Relaxed structures: LaLuO3

Films of LaLuO3 with (11-20) faces were cut to different thicknesses. Each has the bulk's composition, and bare surfaces. Indices refer to the conventional cell of the ordered crystal (P3m1). The in-plane lattice was held at the bulk's, and all atoms relaxed.

The (11-20) surface of LaLuO3 (P3m1), 3.8 Å film, relaxed in PBE (VASP):
10
Lattice="5.9961 0 0 0 6.5194 0 0 0 14.882" pbc="T T F"
O 2.147 5.344 6.129
La 4.411 5.295 6.39
O 3.68 3.166 6.744
O 0.23 1.437 6.914
Lu 1.524 3.23 7.109
Lu 1.524 6.489 7.773
O 0.23 4.696 7.968
O 3.68 6.426 8.138
La 4.411 2.035 8.492
O 2.147 2.085 8.753

The (11-20) surface of LaLuO3 (P3m1), 5.6 Å film, relaxed in PBE (VASP):
15
Lattice="5.9961 0 0 0 6.5194 0 0 0 16.764" pbc="T T F"
O 3.902 3.196 6.081
Lu 1.846 2.989 6.486
O 1.883 5.09 6.527
La 4.19 5.401 6.502
O 0.443 1.279 6.936
O 3.458 0.12 8.382
La 4.799 2.261 8.382
O 2.448 2.861 8.382
O 5.449 4.703 8.382
Lu 1.29 6.302 8.382
O 0.443 1.279 9.828
O 1.883 5.09 10.237
Lu 1.846 2.989 10.278
La 4.19 5.401 10.262
O 3.902 3.196 10.683

The (11-20) surface of LaLuO3 (P3m1), 7.5 Å film, relaxed in PBE (VASP):
20
Lattice="5.9961 0 0 0 6.5194 0 0 0 18.646" pbc="T T F"
La 4.354 5.252 6.314
O 2.047 5.309 6.371
O 3.63 3.134 6.506
O 0.359 1.414 6.883
Lu 1.531 3.222 6.998
Lu 1.651 0.046 8.034
O 3.842 0.014 8.061
O 5.864 4.357 8.052
La 4.605 2.193 8.399
O 2.099 2.222 8.764
O 2.099 5.481 9.882
La 4.605 5.453 10.247
O 5.864 1.098 10.594
Lu 1.651 3.306 10.612
O 3.842 3.274 10.585
Lu 1.531 6.482 11.648
O 0.359 4.674 11.763
O 3.63 6.394 12.14
O 2.047 2.049 12.275
La 4.354 1.992 12.332
